Relaxed structures: Co4NiSi10

Biaxial strain was applied to Co4NiSi10 in the (001) plane. Positive strain is tensile. Indices refer to the conventional cell of the ordered crystal (Immm). On the cubic axes of the simpler crystal in which Co and Ni aren't told apart, (001) is of the type {110}. The atoms and the rest of the lattice relaxed, so that the only stress is the imposed one.

Co4NiSi10 (Immm), relaxed in r2SCAN (VASP):
{"group": "Immm", "cell": {"a": 3.761, "b": 5.316, "c": 18.828}, "sites": [["Co", "4i", 0, 0, 0.0993], ["Co", "4i", 0, 0, 0.3004], ["Ni", "2c", 0, 0, 0.5], ["Si", "4g", 0, 0.2471, 0], ["Si", "8l", 0, 0.2491, 0.2003], ["Si", "8l", 0, 0.2524, 0.3984]]}

Co4NiSi10 (Immm), relaxed in PBEsol (GPAW):
{"group": "Immm", "cell": {"a": 3.77, "b": 5.332, "c": 18.867}, "sites": [["Co", "4i", 0, 0, 0.0993], ["Co", "4i", 0, 0, 0.3004], ["Ni", "2c", 0, 0, 0.5], ["Si", "4g", 0, 0.2474, 0], ["Si", "8l", 0, 0.2491, 0.2003], ["Si", "8l", 0, 0.2524, 0.3985]]}

Co4NiSi10 (Immm), -1.6% biaxial strain in the (001) plane, relaxed in r2SCAN (VASP):
{"group": "Immm", "cell": {"a": 3.701, "b": 5.231, "c": 19.062}, "sites": [["Co", "4i", 0, 0, 0.0992], ["Co", "4i", 0, 0, 0.3003], ["Ni", "2c", 0, 0, 0.5], ["Si", "4g", 0, 0.2439, 0], ["Si", "8l", 0, 0.2454, 0.2003], ["Si", "8l", 0, 0.2483, 0.3984]]}

Co4NiSi10 (Immm), -1.6% biaxial strain in the (001) plane, relaxed in PBEsol (GPAW):
{"group": "Immm", "cell": {"a": 3.71, "b": 5.246, "c": 19.121}, "sites": [["Co", "4i", 0, 0, 0.0992], ["Co", "4i", 0, 0, 0.3004], ["Ni", "2c", 0, 0, 0.5], ["Si", "4g", 0, 0.244, 0], ["Si", "8l", 0, 0.2452, 0.2003], ["Si", "8l", 0, 0.2481, 0.3985]]}

Co4NiSi10 (Immm), -0.8% biaxial strain in the (001) plane, relaxed in r2SCAN (VASP):
{"group": "Immm", "cell": {"a": 3.731, "b": 5.273, "c": 18.95}, "sites": [["Co", "4i", 0, 0, 0.0993], ["Co", "4i", 0, 0, 0.3004], ["Ni", "2c", 0, 0, 0.5], ["Si", "4g", 0, 0.2454, 0], ["Si", "8l", 0, 0.2471, 0.2003], ["Si", "8l", 0, 0.2502, 0.3984]]}

Co4NiSi10 (Immm), -0.8% biaxial strain in the (001) plane, relaxed in PBEsol (GPAW):
{"group": "Immm", "cell": {"a": 3.74, "b": 5.289, "c": 19.0}, "sites": [["Co", "4i", 0, 0, 0.0993], ["Co", "4i", 0, 0, 0.3004], ["Ni", "2c", 0, 0, 0.5], ["Si", "4g", 0, 0.2456, 0], ["Si", "8l", 0, 0.247, 0.2003], ["Si", "8l", 0, 0.2501, 0.3985]]}

Co4NiSi10 (Immm), +0.8% biaxial strain in the (001) plane, relaxed in r2SCAN (VASP):
{"group": "Immm", "cell": {"a": 3.791, "b": 5.358, "c": 18.693}, "sites": [["Co", "4i", 0, 0, 0.0994], ["Co", "4i", 0, 0, 0.3005], ["Ni", "2c", 0, 0, 0.5], ["Si", "4g", 0, 0.2491, 0], ["Si", "8l", 0, 0.2514, 0.2004], ["Si", "8l", 0, 0.2548, 0.3984]]}

Co4NiSi10 (Immm), +0.8% biaxial strain in the (001) plane, relaxed in PBEsol (GPAW):
{"group": "Immm", "cell": {"a": 3.8, "b": 5.374, "c": 18.722}, "sites": [["Co", "4i", 0, 0, 0.0994], ["Co", "4i", 0, 0, 0.3005], ["Ni", "2c", 0, 0, 0.5], ["Si", "4g", 0, 0.2494, 0], ["Si", "8l", 0, 0.2515, 0.2004], ["Si", "8l", 0, 0.2548, 0.3985]]}

Co4NiSi10 (Immm), +1.6% biaxial strain in the (001) plane, relaxed in r2SCAN (VASP):
{"group": "Immm", "cell": {"a": 3.822, "b": 5.401, "c": 18.559}, "sites": [["Co", "4i", 0, 0, 0.0995], ["Co", "4i", 0, 0, 0.3006], ["Ni", "2c", 0, 0, 0.5], ["Si", "4g", 0, 0.2509, 0], ["Si", "8l", 0, 0.2538, 0.2004], ["Si", "8l", 0, 0.2573, 0.3984]]}

Co4NiSi10 (Immm), +1.6% biaxial strain in the (001) plane, relaxed in PBEsol (GPAW):
{"group": "Immm", "cell": {"a": 3.831, "b": 5.417, "c": 18.586}, "sites": [["Co", "4i", 0, 0, 0.0995], ["Co", "4i", 0, 0, 0.3006], ["Ni", "2c", 0, 0, 0.5], ["Si", "4g", 0, 0.2512, 0], ["Si", "8l", 0, 0.2538, 0.2004], ["Si", "8l", 0, 0.2572, 0.3984]]}

Co4NiSi10 (Immm), +1.6% biaxial strain in the (001) plane, other dimensions held, relaxed in r2SCAN (VASP):
{"group": "Immm", "cell": {"a": 3.822, "b": 5.401, "c": 18.828}, "sites": [["Co", "4i", 0, 0, 0.0994], ["Co", "4i", 0, 0, 0.3005], ["Ni", "2c", 0, 0, 0.5], ["Si", "4g", 0, 0.249, 0], ["Si", "8l", 0, 0.2515, 0.2004], ["Si", "8l", 0, 0.2551, 0.3983]]}

Co4NiSi10 (Immm), +1.6% biaxial strain in the (001) plane, other dimensions held, relaxed in PBEsol (GPAW):
{"group": "Immm", "cell": {"a": 3.831, "b": 5.417, "c": 18.867}, "sites": [["Co", "4i", 0, 0, 0.0994], ["Co", "4i", 0, 0, 0.3005], ["Ni", "2c", 0, 0, 0.5], ["Si", "4g", 0, 0.2492, 0], ["Si", "8l", 0, 0.2516, 0.2004], ["Si", "8l", 0, 0.255, 0.3984]]}
